Relaxed structures from a DFT study of Au on Sn's site in SnO (P4/nmm)

They can include metastable forms and reference structures, such as a clean host or a free molecule. Learned potentials proposed many of the starting structures, and made any amorphous part.

A periodic cell (AuO24Sn23, charge -3), relaxed in r2SCAN+rVV10:
48
Lattice="7.5891 -3.7946 4.7668 3.7946 7.5891 -4.7668 -3.7946 7.5891 4.7668" pbc="T T T"
Sn 2.934 6.685 -1.213
Sn 6.619 6.722 -1.208
Sn 2.923 10.379 -1.223
Sn 2.801 2.841 -1.129
O 0.942 3.016 -0.139
O 10.275 4.718 -0.138
O 0.943 14.056 -0.144
O 8.501 2.782 0.047
O 4.783 2.903 0.039
O 6.687 4.745 0.012
O 0.927 6.647 0.008
O 4.785 6.637 0.02
O 2.832 8.527 0.017
O 0.94 10.445 0.01
O 4.75 10.428 0.03
O 2.91 4.767 0.066
Sn 4.668 0.956 1.117
Sn 0.965 4.718 1.111
Sn 8.587 4.763 1.115
Sn 0.987 12.367 1.119
Sn 4.778 4.756 1.174
Sn 0.945 8.541 1.151
Sn 4.76 8.54 1.163
Au 0.963 0.941 2.069
Sn 2.771 2.771 3.544
Sn 6.665 -0.994 3.642
Sn 6.634 2.834 3.635
Sn 2.796 6.607 3.643
Sn -0.992 6.664 3.629
Sn 6.648 6.668 3.64
Sn 6.669 10.449 3.643
Sn 2.847 10.447 3.654
O -0.792 8.552 4.601
O 4.76 -0.891 4.835
O 2.874 0.969 4.803
O 6.606 0.983 4.785
O 4.757 2.865 4.788
O -0.891 4.724 4.793
O 2.83 4.747 4.796
O 6.632 4.765 4.764
O 0.949 6.6 4.817
O 4.712 6.627 4.756
O 2.794 8.512 4.764
O 6.59 8.504 4.835
Sn 4.713 4.726 5.905
Sn 4.772 0.962 5.958
Sn 0.935 4.739 5.958
Sn 4.712 8.521 5.953

A periodic cell (AuO24Sn23, charge -2, atomic moments summing to 0.8 μB), relaxed in r2SCAN+rVV10:
48
Lattice="7.5891 -3.7946 4.7668 3.7946 7.5891 -4.7668 -3.7946 7.5891 4.7668" pbc="T T T"
Sn 2.818 2.817 -1.162
Sn 2.944 6.706 -1.194
Sn 6.611 6.737 -1.196
Sn 2.932 10.383 -1.2
O 0.98 3.001 -0.131
O 10.301 4.735 -0.109
O 0.953 14.061 -0.145
O 8.494 2.817 0.038
O 4.792 2.888 0.009
O 2.934 4.777 -0.002
O 6.675 4.78 -0.033
O 0.966 6.649 -0.02
O 4.778 6.664 0.041
O 2.849 8.549 0.032
O 4.762 10.427 0.039
O 0.941 10.45 -0.02
Sn 4.699 0.942 1.091
Sn 0.998 4.722 1.09
Sn 4.78 4.751 1.141
Sn 8.577 4.78 1.099
Sn 0.948 8.543 1.145
Sn 0.982 12.363 1.099
Sn 4.765 8.551 1.2
Au 0.968 0.953 2.04
Sn 6.705 -1 3.626
Sn 2.782 2.766 3.555
Sn 6.659 2.83 3.601
Sn 2.823 6.605 3.604
Sn -0.988 6.668 3.606
Sn 6.642 6.666 3.621
Sn 2.857 10.449 3.618
Sn 6.678 10.472 3.643
O -0.776 8.538 4.599
O 4.751 2.839 4.736
O 2.85 4.709 4.745
O 6.64 4.749 4.742
O 2.826 8.513 4.73
O 4.748 -0.878 4.767
O 2.867 0.972 4.821
O 6.649 0.977 4.765
O -0.882 4.711 4.766
O 0.976 6.592 4.772
O 4.716 6.612 4.758
O 6.587 8.52 4.8
Sn 4.793 0.96 5.917
Sn 0.953 4.747 5.923
Sn 4.727 4.711 5.886
Sn 4.719 8.528 5.925

A periodic cell (AuO24Sn23, charge -1), relaxed in r2SCAN+rVV10:
48
Lattice="7.5891 -3.7946 4.7668 3.7946 7.5891 -4.7668 -3.7946 7.5891 4.7668" pbc="T T T"
Sn 2.784 2.781 -1.126
Sn 2.913 6.712 -1.126
Sn 6.561 6.728 -1.143
Sn 2.893 10.36 -1.129
O 0.968 2.965 -0.055
O 0.931 14.048 -0.077
O 4.746 2.866 0.044
O 10.309 4.725 0.005
O 2.904 4.795 0
O 6.607 4.8 -0.023
O 0.949 6.636 -0.002
O 0.902 10.441 0.007
O 2.892 12.247 0.028
O 8.436 2.835 0.078
O 4.73 6.675 0.104
O 6.627 8.535 0.106
O 2.813 8.551 0.101
O 4.733 10.406 0.097
Sn 4.67 0.917 1.134
Sn 0.976 4.714 1.122
Sn 8.517 4.773 1.136
Sn 0.942 12.341 1.145
Sn 4.732 4.734 1.169
Sn 0.896 8.526 1.183
Sn 4.737 8.547 1.27
Au 0.916 0.965 2.019
Sn 2.734 2.731 3.609
Sn 6.621 2.806 3.625
Sn 2.795 6.599 3.63
Sn -1.031 6.653 3.632
Sn 2.809 10.433 3.649
Sn 6.7 -1.04 3.682
Sn 6.586 6.65 3.671
Sn 6.649 10.473 3.713
O -0.811 8.505 4.648
O 4.687 2.796 4.74
O 2.808 4.662 4.738
O 4.694 -0.9 4.766
O 6.629 0.95 4.798
O 6.591 4.72 4.776
O 0.95 6.572 4.793
O 4.663 6.596 4.813
O 2.797 8.507 4.769
O 6.537 8.519 4.844
Sn 4.767 0.934 5.945
Sn 4.68 4.682 5.905
Sn 0.931 4.739 5.958
Sn 4.674 8.526 5.966

A periodic cell (AuO50Sn49, charge -2, atomic moments summing to 0.8 μB), relaxed in r2SCAN+rVV10:
100
Lattice="0 -11.3837 4.7668 -7.5891 3.7946 9.5336 -11.3837 3.7946 -4.7668" pbc="T T T"
Sn -12.325 -0.954 -1.185
Sn -8.509 -0.955 -1.18
Sn -12.23 2.916 -1.246
Sn -8.595 2.916 -1.237
O -10.426 -4.583 -0.15
O -10.418 -0.975 -0.051
O -14.212 2.852 -0.073
O -12.369 -2.805 0.005
O -8.478 -2.809 -0.003
O -4.743 -2.846 -0.021
O -2.858 -0.984 0.017
O -6.603 -0.923 -0.031
O -12.293 0.948 -0.043
O -8.534 0.946 -0.04
O -4.706 0.966 -0.034
O -10.414 2.831 0.014
Sn -6.694 -6.648 1.102
Sn -10.421 -2.885 1.087
Sn -2.848 -2.852 1.144
Sn -6.634 -2.839 1.142
Sn -10.417 0.921 1.115
Sn -14.2 0.978 1.085
Sn -6.631 0.977 1.094
Sn -2.788 0.961 1.099
Sn -14.235 4.729 1.116
Au -10.421 -6.649 2.011
Sn -12.247 -4.834 3.524
Sn -8.618 -4.829 3.519
Sn -0.902 -8.574 3.612
Sn -4.715 -8.522 3.587
Sn -4.756 -4.725 3.565
Sn -12.322 -0.964 3.564
Sn -8.535 -0.972 3.557
Sn -4.729 -0.957 3.558
Sn -12.313 2.83 3.58
Sn -8.524 2.841 3.586
Sn -16.114 2.865 3.592
O -1.087 -10.428 4.627
O -18.02 6.473 4.62
O -6.621 -8.516 4.723
O -4.737 -6.606 4.723
O -14.217 -4.773 4.716
O -6.65 -4.747 4.716
O -2.854 -4.707 4.716
O -12.31 -2.855 4.709
O -8.56 -2.856 4.717
O -4.748 -2.837 4.735
O -6.644 -0.965 4.711
O -14.217 -0.95 4.721
O -10.425 -0.947 4.713
O -12.312 0.937 4.729
O -8.525 0.938 4.719
O -4.752 0.932 4.72
O -16.12 0.96 4.745
O -14.195 2.825 4.721
O -10.413 2.833 4.737
O -6.631 2.849 4.732
O -12.306 4.716 4.734
O -2.861 -8.483 4.774
O -12.327 -6.654 4.782
O -8.518 -6.642 4.783
O -10.431 -4.744 4.78
O -16.075 4.702 4.78
Sn -10.424 -6.649 5.925
Sn -6.618 -6.629 5.882
Sn -2.844 -6.612 5.896
Sn -14.197 -2.875 5.866
Sn -6.666 -2.861 5.857
Sn -10.435 -2.838 5.879
Sn -14.213 0.94 5.892
Sn -10.417 0.939 5.889
Sn -6.635 0.934 5.883
Sn -14.211 4.722 5.91
Sn -18.022 4.778 5.866
Sn -4.721 -8.546 8.339
Sn -4.734 -4.729 8.347
Sn -12.358 -4.756 8.365
Sn -16.166 -4.709 8.374
Sn -8.543 -4.726 8.364
Sn -16.163 -0.996 8.375
Sn -12.368 -0.947 8.368
Sn -8.554 -0.929 8.363
Sn -12.294 2.846 8.371
Sn -8.49 2.893 8.383
O -15.976 -2.856 9.386
O -8.529 -6.634 9.505
O -4.733 -6.64 9.491
O -14.201 -4.801 9.541
O -10.445 -4.736 9.506
O -6.636 -4.734 9.502
O -12.368 -2.858 9.503
O -8.544 -2.836 9.515
O -10.469 -0.966 9.5
O -14.213 -0.913 9.55
O -6.641 -0.932 9.489
O -8.586 0.913 9.541
Sn -10.425 -6.646 10.669
Sn -6.625 -6.636 10.654
Sn -10.459 -2.844 10.669
Sn -6.638 -2.825 10.669

A periodic cell (AuO50Sn49, charge -3), relaxed in r2SCAN+rVV10:
100
Lattice="0 -11.3837 4.7668 -7.5891 3.7946 9.5336 -11.3837 3.7946 -4.7668" pbc="T T T"
Sn -12.232 2.91 -1.287
Sn -8.602 2.905 -1.282
Sn -12.339 -0.956 -1.19
Sn -8.502 -0.954 -1.187
O -10.423 -4.562 -0.204
O -4.731 -2.854 -0.066
O -10.42 -0.986 -0.072
O -6.569 -0.92 -0.067
O -4.683 0.957 -0.055
O -12.381 -2.799 0.002
O -8.46 -2.802 -0.009
O -2.845 -0.995 0.016
O -12.309 0.903 -0.028
O -8.528 0.901 -0.022
O -14.236 2.849 -0.047
O -10.418 2.81 -0.018
Sn -6.709 -6.66 1.074
Sn -10.42 -2.89 1.068
Sn -2.853 -2.866 1.128
Sn -6.614 -2.831 1.122
Sn -10.42 0.906 1.1
Sn -14.209 0.969 1.076
Sn -6.62 0.964 1.081
Sn -2.772 0.964 1.08
Sn -14.221 4.735 1.103
Au -10.417 -6.651 2
Sn -12.234 -4.837 3.466
Sn -8.606 -4.831 3.476
Sn -0.91 -8.556 3.579
Sn -4.718 -8.524 3.585
Sn -4.774 -4.736 3.564
Sn -12.32 -0.966 3.556
Sn -8.522 -0.976 3.552
Sn -4.715 -0.948 3.553
Sn -12.305 2.825 3.557
Sn -8.518 2.836 3.566
Sn -16.113 2.865 3.569
O -1.101 -10.423 4.563
O -18.024 6.456 4.576
O -6.597 -8.538 4.731
O -12.327 -6.65 4.734
O -8.508 -6.654 4.735
O -4.751 -6.621 4.72
O -14.238 -4.764 4.724
O -10.421 -4.732 4.739
O -2.879 -4.717 4.701
O -12.309 -2.82 4.717
O -8.542 -2.819 4.731
O -4.753 -2.833 4.703
O -6.628 -0.952 4.699
O -14.23 -0.938 4.705
O -10.419 -0.945 4.7
O -12.307 0.938 4.714
O -8.519 0.942 4.707
O -4.744 0.948 4.717
O -16.121 0.969 4.724
O -14.187 2.821 4.692
O -10.406 2.828 4.725
O -6.635 2.851 4.723
O -12.295 4.712 4.703
O -2.858 -8.47 4.766
O -6.626 -4.747 4.752
O -16.073 4.689 4.768
Sn -14.191 -2.874 5.85
Sn -18.027 4.775 5.841
Sn -10.422 -6.651 5.866
Sn -6.627 -6.644 5.873
Sn -2.851 -6.612 5.893
Sn -6.656 -2.857 5.853
Sn -10.427 -2.84 5.861
Sn -14.213 0.945 5.869
Sn -10.413 0.933 5.872
Sn -6.628 0.931 5.87
Sn -14.21 4.716 5.89
Sn -4.713 -8.541 8.335
Sn -12.358 -4.761 8.339
Sn -16.166 -4.725 8.336
Sn -8.54 -4.722 8.339
Sn -4.737 -4.727 8.33
Sn -16.151 -0.985 8.342
Sn -12.37 -0.957 8.341
Sn -8.56 -0.936 8.338
Sn -12.271 2.847 8.345
Sn -8.498 2.885 8.349
O -15.962 -2.861 9.319
O -8.529 -6.631 9.475
O -4.741 -6.628 9.473
O -14.201 -4.822 9.514
O -10.442 -4.734 9.48
O -6.641 -4.73 9.49
O -12.378 -2.871 9.476
O -8.544 -2.836 9.495
O -10.476 -0.987 9.471
O -14.205 -0.913 9.542
O -6.645 -0.934 9.46
O -8.597 0.895 9.521
Sn -10.426 -6.644 10.644
Sn -6.627 -6.633 10.631
Sn -10.469 -2.848 10.645
Sn -6.64 -2.817 10.648

A periodic cell (AuO50Sn49, charge -1), relaxed in r2SCAN+rVV10:
100
Lattice="0 -11.3837 4.7668 -7.5891 3.7946 9.5336 -11.3837 3.7946 -4.7668" pbc="T T T"
Sn -12.312 -0.959 -1.184
Sn -8.514 -0.961 -1.176
Sn -12.224 2.921 -1.212
Sn -8.596 2.93 -1.198
O -10.419 -4.613 -0.096
O -12.277 0.979 -0.058
O -8.545 0.98 -0.057
O -14.19 2.853 -0.088
O -12.353 -2.815 0.005
O -8.488 -2.817 0.002
O -4.748 -2.838 0.016
O -10.416 -0.973 -0.03
O -2.862 -0.974 0.025
O -6.625 -0.925 -0.007
O -4.72 0.971 -0.017
O -10.412 2.852 0.045
Sn -6.68 -6.645 1.125
Sn -10.418 -2.884 1.104
Sn -10.415 0.929 1.127
Sn -14.189 0.981 1.09
Sn -6.644 0.986 1.102
Sn -2.802 0.959 1.121
Sn -14.241 4.723 1.127
Sn -6.647 -2.839 1.158
Sn -2.839 -2.842 1.158
Au -10.423 -6.645 1.981
Sn -0.885 -8.596 3.644
Sn -4.708 -8.523 3.588
Sn -12.246 -4.847 3.562
Sn -8.619 -4.835 3.555
Sn -4.736 -4.725 3.565
Sn -12.321 -0.962 3.57
Sn -8.542 -0.97 3.562
Sn -4.736 -0.96 3.56
Sn -12.315 2.838 3.605
Sn -8.529 2.846 3.604
Sn -16.112 2.861 3.612
O -1.063 -10.434 4.696
O -6.642 -8.503 4.714
O -4.721 -6.599 4.729
O -14.197 -4.789 4.707
O -6.659 -4.753 4.695
O -2.831 -4.707 4.727
O -12.302 -2.89 4.693
O -8.568 -2.889 4.705
O -4.739 -2.84 4.75
O -14.203 -0.962 4.74
O -10.427 -0.955 4.726
O -6.653 -0.978 4.719
O -12.313 0.936 4.74
O -8.529 0.934 4.728
O -4.754 0.918 4.727
O -14.197 2.83 4.75
O -6.63 2.842 4.743
O -18.012 6.493 4.667
O -2.857 -8.497 4.781
O -12.319 -6.658 4.819
O -8.522 -6.636 4.82
O -10.43 -4.762 4.808
O -16.113 0.952 4.762
O -10.416 2.837 4.759
O -16.077 4.708 4.791
O -12.312 4.721 4.765
Sn -6.607 -6.623 5.891
Sn -2.831 -6.617 5.898
Sn -14.192 -2.885 5.873
Sn -6.666 -2.868 5.86
Sn -10.437 -2.844 5.889
Sn -14.208 0.934 5.91
Sn -10.419 0.937 5.902
Sn -6.641 0.929 5.895
Sn -14.214 4.729 5.926
Sn -18.014 4.778 5.887
Sn -10.423 -6.647 5.978
Sn -4.728 -8.551 8.344
Sn -12.35 -4.755 8.388
Sn -16.166 -4.701 8.405
Sn -8.538 -4.734 8.386
Sn -4.729 -4.736 8.367
Sn -16.165 -1.008 8.403
Sn -12.362 -0.94 8.391
Sn -8.546 -0.927 8.383
Sn -12.304 2.845 8.39
Sn -8.478 2.901 8.415
O -15.983 -2.855 9.439
O -4.722 -6.655 9.504
O -8.528 -6.637 9.532
O -10.441 -4.735 9.531
O -6.627 -4.743 9.518
O -12.362 -2.85 9.525
O -8.538 -2.838 9.532
O -10.46 -0.95 9.525
O -6.636 -0.929 9.517
O -14.199 -4.789 9.56
O -14.213 -0.913 9.564
O -8.574 0.926 9.556
Sn -10.422 -6.645 10.696
Sn -6.618 -6.645 10.675
Sn -10.448 -2.844 10.686
Sn -6.632 -2.835 10.686

A periodic cell (AuO24Sn23, charge -2, net moment 1 μB), relaxed in HSE06:
48
Lattice="7.5891 -3.7946 4.7668 3.7946 7.5891 -4.7668 -3.7946 7.5891 4.7668" pbc="T T T"
Sn 2.822 2.818 -1.153
Sn 2.946 6.709 -1.168
Sn 6.609 6.738 -1.173
Sn 2.938 10.38 -1.177
O 0.955 14.047 -0.152
O 0.98 3.016 -0.145
O 10.282 4.735 -0.122
O 8.489 2.811 0.042
O 4.801 2.893 0.009
O 2.938 4.789 -0.004
O 6.672 4.786 -0.043
O 0.968 6.651 -0.028
O 4.78 6.664 0.049
O 2.85 8.548 0.042
O 0.946 10.444 -0.033
O 4.764 10.428 0.049
O 6.663 8.561 0.061
Sn 4.711 0.947 1.08
Sn 0.998 4.728 1.071
Sn 4.781 4.744 1.132
Sn 8.566 4.781 1.079
Sn 0.942 8.542 1.13
Sn 0.987 12.35 1.081
Sn 4.769 8.553 1.193
Au 0.974 0.956 2.037
Sn 6.703 -0.998 3.632
Sn 2.78 2.762 3.582
Sn 6.655 2.828 3.612
Sn 2.825 6.612 3.617
Sn -0.984 6.67 3.616
Sn 6.636 6.661 3.636
Sn 2.859 10.447 3.632
Sn 6.675 10.467 3.654
O -0.762 8.541 4.594
O 4.744 2.838 4.732
O 2.846 4.707 4.734
O 6.636 4.747 4.745
O 2.828 8.513 4.733
O 4.738 -0.873 4.763
O 6.642 0.983 4.768
O -0.874 4.7 4.761
O 0.982 6.593 4.774
O 4.713 6.611 4.762
O 6.584 8.51 4.805
Sn 4.796 0.959 5.911
Sn 4.72 4.709 5.864
Sn 0.956 4.755 5.914
Sn 4.717 8.529 5.915

A periodic cell (AuO24Sn23, net moment 1 μB), relaxed in HSE06:
48
Lattice="7.5891 -3.7946 4.7668 3.7946 7.5891 -4.7668 -3.7946 7.5891 4.7668" pbc="T T T"
Sn 2.818 2.79 -1.126
Sn 2.956 6.727 -1.142
Sn 6.62 6.755 -1.13
Sn 2.926 10.37 -1.142
O 0.989 3.006 -0.098
O 10.301 4.747 -0.068
O 2.948 4.815 -0.063
O 6.664 4.804 -0.084
O 0.99 6.668 -0.084
O 0.96 10.418 -0.056
O 0.962 14.075 -0.084
O 8.479 2.82 0.027
O 4.794 2.884 -0.001
O 4.782 6.686 0.068
O 2.857 8.541 0.068
O 6.657 8.566 0.108
O 4.751 10.404 0.076
Sn 4.741 0.95 1.089
Sn 4.783 4.745 1.104
Sn 1.004 4.757 1.052
Sn 8.552 4.775 1.078
Sn 0.928 8.533 1.102
Sn 0.98 12.333 1.085
Sn 4.759 8.551 1.247
Au 1 0.961 1.928
Sn 2.773 2.746 3.631
Sn 6.647 2.823 3.585
Sn 2.808 6.613 3.616
Sn 6.629 6.654 3.619
Sn 2.856 10.438 3.623
Sn 6.718 -1.001 3.652
Sn -0.996 6.692 3.653
Sn 6.694 10.486 3.678
O 4.72 -0.862 4.747
O 4.716 2.831 4.693
O -0.875 4.678 4.716
O 2.827 4.672 4.695
O 6.638 4.723 4.726
O 4.696 6.607 4.747
O -0.775 8.539 4.676
O 2.83 8.511 4.734
O 6.661 1.001 4.756
O 0.974 6.604 4.78
O 6.599 8.499 4.795
Sn 4.724 4.708 5.841
Sn 4.808 0.969 5.907
Sn 0.95 4.747 5.904
Sn 4.721 8.527 5.888

A periodic cell (AuO24Sn23, charge -2, net moment 1 μB), relaxed in DD-RSH-CAM:
48
Lattice="7.5891 -3.7946 4.7668 3.7946 7.5891 -4.7668 -3.7946 7.5891 4.7668" pbc="T T T"
Sn 6.622 6.73 -1.152
Sn 2.932 10.39 -1.155
Sn 2.822 2.816 -1.132
Sn 2.939 6.698 -1.145
O 0.98 3.04 -0.154
O 0.952 14.025 -0.16
O 10.259 4.733 -0.132
O 8.484 2.808 0.041
O 4.807 2.895 0.012
O 2.938 4.794 0.001
O 6.674 4.786 -0.043
O 0.967 6.651 -0.03
O 4.784 6.666 0.04
O 2.851 8.548 0.036
O 0.943 10.444 -0.035
O 4.769 10.426 0.039
Sn 4.721 0.946 1.064
Sn 0.992 4.735 1.058
Sn 4.782 4.746 1.11
Sn 8.561 4.778 1.065
Sn 0.942 8.541 1.111
Sn 0.983 12.343 1.067
Sn 4.772 8.553 1.172
Au 0.976 0.959 2.03
Sn 2.792 2.772 3.601
Sn 6.65 2.829 3.63
Sn 2.826 6.611 3.635
Sn -0.986 6.673 3.641
Sn 2.859 10.445 3.65
Sn 6.704 -0.999 3.652
Sn 6.631 6.66 3.652
Sn 6.676 10.466 3.672
O -0.741 8.542 4.59
O 4.742 2.843 4.738
O 2.85 4.705 4.735
O 6.633 4.748 4.747
O 2.828 8.511 4.733
O 4.733 -0.872 4.768
O 2.868 0.975 4.817
O 6.636 0.989 4.769
O -0.874 4.695 4.767
O 0.989 6.589 4.777
O 4.712 6.608 4.763
O 6.58 8.505 4.804
Sn 4.793 0.96 5.892
Sn 4.721 4.713 5.855
Sn 0.959 4.753 5.893
Sn 4.718 8.529 5.896

A periodic cell (AuO24Sn23, charge -3), relaxed in DD-RSH-CAM:
48
Lattice="7.5891 -3.7946 4.7668 3.7946 7.5891 -4.7668 -3.7946 7.5891 4.7668" pbc="T T T"
Sn 2.928 6.678 -1.162
Sn 6.631 6.711 -1.171
Sn 2.924 10.392 -1.179
Sn 2.807 2.845 -1.11
O 0.94 3.06 -0.18
O 10.227 4.71 -0.173
O 0.936 14.011 -0.177
O 4.8 2.909 0.046
O 6.692 4.739 0.013
O 4.791 6.636 0.015
O 0.913 6.65 0.019
O 2.83 8.529 0.018
O 0.932 10.444 0.006
O 4.759 10.43 0.027
O 8.49 2.77 0.053
O 2.914 4.767 0.079
Sn 4.684 0.956 1.08
Sn 0.961 4.727 1.076
Sn 4.781 4.751 1.147
Sn 8.575 4.759 1.087
Sn 0.942 8.544 1.121
Sn 4.768 8.542 1.126
Sn 0.982 12.352 1.085
Au 0.962 0.941 2.083
Sn 2.783 2.778 3.581
Sn 6.658 -0.996 3.662
Sn 6.627 2.838 3.676
Sn 2.799 6.61 3.675
Sn -0.992 6.664 3.653
Sn 6.638 6.668 3.674
Sn 2.85 10.443 3.688
Sn 6.658 10.441 3.659
O -0.748 8.555 4.569
O 4.76 -0.891 4.846
O 2.879 0.97 4.791
O 6.593 0.991 4.787
O 4.764 2.874 4.805
O -0.887 4.723 4.807
O 2.836 4.756 4.799
O 6.63 4.773 4.771
O 0.958 6.596 4.819
O 4.708 6.625 4.759
O 2.794 8.508 4.764
O 6.579 8.495 4.837
Sn 4.773 0.96 5.931
Sn 0.94 4.748 5.931
Sn 4.711 4.733 5.877
Sn 4.711 8.518 5.921

A periodic cell (AuO24Sn23, net moment 1 μB), relaxed in DD-RSH-CAM:
48
Lattice="7.5891 -3.7946 4.7668 3.7946 7.5891 -4.7668 -3.7946 7.5891 4.7668" pbc="T T T"
Sn 2.824 2.793 -1.117
Sn 2.953 6.718 -1.124
Sn 6.629 6.751 -1.11
Sn 2.92 10.375 -1.121
O 0.989 3.019 -0.111
O 10.289 4.747 -0.083
O 2.953 4.822 -0.054
O 6.67 4.805 -0.086
O 0.991 6.667 -0.083
O 0.961 10.416 -0.056
O 0.962 14.067 -0.097
O 8.468 2.813 0.027
O 4.8 2.89 0.006
O 4.786 6.686 0.064
O 2.855 8.538 0.066
O 6.66 8.571 0.103
O 4.753 10.402 0.069
Sn 1.002 4.758 1.041
Sn 4.745 0.951 1.083
Sn 4.788 4.751 1.092
Sn 8.552 4.77 1.062
Sn 0.935 8.532 1.09
Sn 0.974 12.334 1.066
Sn 4.761 8.551 1.214
Au 1.008 0.967 1.949
Sn 2.78 2.753 3.648
Sn 6.645 2.824 3.595
Sn 2.803 6.611 3.624
Sn 6.624 6.652 3.633
Sn 2.851 10.436 3.631
Sn 6.715 -0.996 3.661
Sn -0.99 6.689 3.667
Sn 6.689 10.481 3.691
O 4.715 2.84 4.693
O -0.871 4.671 4.724
O 2.83 4.669 4.696
O 6.64 4.72 4.734
O 4.689 6.603 4.747
O -0.761 8.54 4.669
O 2.822 8.507 4.731
O 4.716 -0.857 4.754
O 6.656 1.01 4.76
O 0.978 6.598 4.788
O 6.588 8.491 4.797
Sn 4.725 4.712 5.83
Sn 4.804 0.974 5.89
Sn 0.953 4.739 5.886
Sn 4.714 8.527 5.876

A periodic cell (AuO24Sn23, charge -1), relaxed in HSE06:
48
Lattice="7.5891 -3.7946 4.7668 3.7946 7.5891 -4.7668 -3.7946 7.5891 4.7668" pbc="T T T"
Sn 2.825 2.795 -1.166
Sn 6.586 6.752 -1.151
Sn 2.928 10.373 -1.153
Sn 2.948 6.73 -1.149
O 1.004 2.995 -0.114
O 10.313 4.75 -0.071
O 2.945 4.811 -0.064
O 6.649 4.819 -0.074
O 0.996 6.652 -0.061
O 0.947 10.445 -0.054
O 0.959 14.06 -0.129
O 8.483 2.843 0.036
O 4.793 2.881 -0.012
O 4.764 6.683 0.079
O 2.857 8.559 0.068
O 6.644 8.556 0.096
O 4.758 10.421 0.068
Sn 4.726 0.937 1.073
Sn 1.015 4.736 1.06
Sn 4.767 4.736 1.114
Sn 8.551 4.794 1.076
Sn 0.927 8.537 1.134
Sn 0.978 12.346 1.081
Sn 4.76 8.558 1.249
Au 0.993 0.968 1.969
Sn 6.732 -1.006 3.631
Sn 2.765 2.74 3.604
Sn 6.662 2.821 3.573
Sn 2.837 6.617 3.589
Sn -0.993 6.674 3.601
Sn 6.624 6.657 3.619
Sn 2.859 10.446 3.605
Sn 6.68 10.486 3.665
O -0.768 8.527 4.609
O 4.709 -0.865 4.709
O 4.713 2.805 4.682
O -0.875 4.678 4.731
O 2.842 4.666 4.683
O 6.628 4.728 4.728
O 0.991 6.59 4.745
O 2.844 8.52 4.722
O 6.666 0.977 4.755
O 4.706 6.604 4.768
O 6.585 8.518 4.789
Sn 4.717 4.693 5.847
Sn 4.803 0.954 5.893
Sn 0.961 4.759 5.895
Sn 4.718 8.536 5.907

A periodic cell (AuO24Sn23, charge -2, atomic moments summing to 0.8 μB), relaxed in HSE06:
48
Lattice="7.5891 -3.7946 4.7668 3.7946 7.5891 -4.7668 -3.7946 7.5891 4.7668" pbc="T T T"
Sn 2.822 2.82 -1.156
Sn 2.942 6.712 -1.178
Sn 6.608 6.736 -1.184
Sn 2.937 10.38 -1.187
O 0.957 14.048 -0.156
O 0.98 3.013 -0.144
O 10.283 4.736 -0.121
O 8.493 2.812 0.04
O 4.799 2.891 0.009
O 2.938 4.786 -0.002
O 6.668 4.783 -0.039
O 0.966 6.649 -0.024
O 4.777 6.657 0.047
O 2.847 8.55 0.039
O 0.947 10.446 -0.028
O 4.761 10.437 0.049
Sn 4.709 0.947 1.09
Sn 0.996 4.726 1.076
Sn 4.78 4.742 1.148
Sn 8.564 4.78 1.087
Sn 0.942 8.542 1.136
Sn 0.988 12.353 1.087
Sn 4.77 8.555 1.186
Au 0.972 0.953 2.021
Sn 6.703 -0.997 3.624
Sn 2.778 2.76 3.578
Sn 6.657 2.828 3.605
Sn 2.828 6.614 3.612
Sn -0.984 6.667 3.599
Sn 6.64 6.659 3.634
Sn 2.86 10.447 3.625
Sn 6.676 10.468 3.645
O -0.759 8.537 4.589
O 4.747 2.832 4.735
O 2.841 4.711 4.736
O 6.638 4.744 4.745
O 2.828 8.516 4.736
O 4.741 -0.873 4.766
O 2.874 0.967 4.826
O 6.639 0.98 4.769
O -0.872 4.707 4.764
O 0.979 6.594 4.774
O 4.716 6.615 4.762
O 6.586 8.515 4.804
Sn 4.794 0.959 5.931
Sn 4.72 4.709 5.865
Sn 0.957 4.757 5.934
Sn 4.718 8.529 5.926

A periodic cell (AuO24Sn23, charge -3), relaxed in HSE06:
48
Lattice="7.5891 -3.7946 4.7668 3.7946 7.5891 -4.7668 -3.7946 7.5891 4.7668" pbc="T T T"
Sn 2.931 6.682 -1.19
Sn 6.622 6.718 -1.195
Sn 2.929 10.382 -1.206
Sn 2.81 2.851 -1.139
O 0.942 3.035 -0.169
O 10.253 4.715 -0.16
O 0.941 14.039 -0.167
O 4.791 2.908 0.042
O 6.69 4.741 0.014
O 0.919 6.646 0.019
O 4.787 6.632 0.023
O 2.83 8.527 0.021
O 0.939 10.445 0.009
O 4.755 10.429 0.036
O 8.496 2.775 0.051
O 2.912 4.764 0.078
Sn 4.671 0.958 1.106
Sn 0.963 4.718 1.102
Sn 8.583 4.759 1.11
Sn 0.944 8.543 1.148
Sn 0.986 12.362 1.107
Sn 4.78 4.752 1.176
Sn 4.762 8.539 1.155
Au 0.962 0.938 2.069
Sn 6.657 -0.992 3.636
Sn 2.773 2.77 3.558
Sn 6.631 2.836 3.649
Sn -0.988 6.662 3.623
Sn 6.659 10.443 3.637
Sn 2.797 6.611 3.65
Sn 6.645 6.67 3.652
Sn 2.849 10.445 3.662
O -0.772 8.557 4.573
O 4.761 -0.893 4.843
O 2.876 0.967 4.802
O 6.598 0.985 4.786
O 4.761 2.869 4.798
O -0.889 4.726 4.8
O 2.833 4.753 4.797
O 6.632 4.77 4.769
O 0.952 6.6 4.818
O 4.71 6.626 4.757
O 2.792 8.512 4.765
O 6.585 8.502 4.838
Sn 4.712 4.731 5.897
Sn 4.71 8.518 5.947
Sn 4.772 0.96 5.955
Sn 0.937 4.746 5.956
